Relaxed structures: Cd4SSeTe2

In Cd4SSeTe2, a fraction x of the Cd atoms was replaced by Zn. Every composition used one cell of 8 atoms with 4 of these sites, and the atoms and the lattice relaxed.

Cd4SSeTe2 (Pmm2), relaxed in PBE (VASP):
{"group": "Pmm2", "cell": {"a": 4.491, "b": 8.99, "c": 6.32}, "sites": [["Cd", "1a", 0, 0, 0.2367], ["Cd", "1b", 0, 0.5, 0.218], ["Cd", "2h", 0.5, 0.2586, 0.773], ["S", "1d", 0.5, 0.5, 0.0014], ["Se", "1c", 0.5, 0, 0.9981], ["Te", "2g", 0, 0.2544, 0.4999]]}

Zn2Cd2SSeTe2 (Pmm2), relaxed in PBEsol (GPAW):
{"group": "Pmm2", "cell": {"a": 4.194, "b": 8.537, "c": 6.008}, "sites": [["Cd", "2h", 0.5, 0.2586, 0.7757], ["S", "1d", 0.5, 0.5, 0.0214], ["Se", "1c", 0.5, 0, 0.0175], ["Te", "2g", 0, 0.2542, 0.4764], ["Zn", "1a", 0, 0, 0.2382], ["Zn", "1b", 0, 0.5, 0.2188]]}
